Relaxed structures: AlGaS2Te

In AlGaS2Te, one Te atom in 6 (next to 2 Ga) was replaced by I or Bi. All runs used one cell of 30 atoms, in which the atoms and the lattice relaxed.

I substituting for Te (next to 2 Ga) in AlGaS2Te (Imm2), 1 in 6, spin-polarized, relaxed in r2SCAN (VASP):
{"group": "Imm2", "cell": {"a": 7.353, "b": 21.3, "c": 10.081}, "sites": [["Al", "4d", 0, 0.0718, 0.1593], ["Al", "4d", 0, 0.2615, 0.161], ["Al", "4d", 0, 0.4045, 0.1656], ["Ga", "4c", 0.1994, 0.5, 0.4063], ["Ga", "8e", 0.2221, 0.1662, 0.4067], ["I", "2a", 0, 0, 0.7617], ["S", "4c", 0.2317, 0, 0.1314], ["S", "4d", 0, 0.087, 0.3825], ["S", "4d", 0, 0.2456, 0.3833], ["S", "4d", 0, 0.4141, 0.3902], ["S", "8e", 0.2332, 0.3333, 0.134], ["Te", "2b", 0, 0.5, 0.0097], ["Te", "4d", 0, 0.1671, 0.003], ["Te", "4d", 0, 0.3338, 0.7502]]}

I substituting for Te (next to 2 Ga) in AlGaS2Te (Imm2), 1 in 6, spin-polarized, relaxed in PBEsol (GPAW):
{"group": "Imm2", "cell": {"a": 7.288, "b": 21.119, "c": 10.006}, "sites": [["Al", "4d", 0, 0.0724, 0.1598], ["Al", "4d", 0, 0.2612, 0.1614], ["Al", "4d", 0, 0.4049, 0.1654], ["Ga", "4c", 0.2016, 0.5, 0.4057], ["Ga", "8e", 0.2235, 0.1663, 0.406], ["I", "2a", 0, 0, 0.7527], ["S", "4c", 0.2354, 0, 0.1346], ["S", "4d", 0, 0.0854, 0.3854], ["S", "4d", 0, 0.2473, 0.3862], ["S", "4d", 0, 0.4125, 0.3926], ["S", "8e", 0.2374, 0.3332, 0.137], ["Te", "2b", 0, 0.5, 0.0048], ["Te", "4d", 0, 0.1672, 0.9985], ["Te", "4d", 0, 0.3339, 0.7454]]}

Bi substituting for Te (next to 2 Ga) in AlGaS2Te (Imm2), 1 in 6, spin-polarized, relaxed in r2SCAN (VASP):
{"group": "Imm2", "cell": {"a": 7.177, "b": 21.265, "c": 10.18}, "sites": [["Al", "4d", 0, 0.0708, 0.1628], ["Al", "4d", 0, 0.2613, 0.1639], ["Al", "4d", 0, 0.4053, 0.1673], ["Bi", "2a", 0, 0, 0.7233], ["Ga", "4c", 0.2248, 0.5, 0.405], ["Ga", "8e", 0.2233, 0.1666, 0.409], ["S", "4c", 0.2385, 0, 0.1342], ["S", "4d", 0, 0.0867, 0.3839], ["S", "4d", 0, 0.2466, 0.3844], ["S", "4d", 0, 0.419, 0.387], ["S", "8e", 0.2375, 0.3335, 0.1345], ["Te", "2b", 0, 0.5, 0.0097], ["Te", "4d", 0, 0.1665, 0.0078], ["Te", "4d", 0, 0.3336, 0.7502]]}

Bi substituting for Te (next to 2 Ga) in AlGaS2Te (Imm2), 1 in 6, spin-polarized, relaxed in PBEsol (GPAW):
{"group": "Imm2", "cell": {"a": 7.098, "b": 21.092, "c": 10.084}, "sites": [["Al", "4d", 0, 0.0711, 0.8373], ["Al", "4d", 0, 0.2613, 0.8352], ["Al", "4d", 0, 0.4059, 0.8322], ["Bi", "2a", 0, 0, 0.2849], ["Ga", "4c", 0.2281, 0.5, 0.597], ["Ga", "8e", 0.2251, 0.1665, 0.5917], ["S", "4c", 0.2432, 0, 0.8638], ["S", "4d", 0, 0.0849, 0.613], ["S", "4d", 0, 0.2484, 0.6118], ["S", "4d", 0, 0.4176, 0.6096], ["S", "8e", 0.2423, 0.3337, 0.8622], ["Te", "2b", 0, 0.5, 0.9954], ["Te", "4d", 0, 0.1668, 0.9964], ["Te", "4d", 0, 0.3337, 0.2559]]}
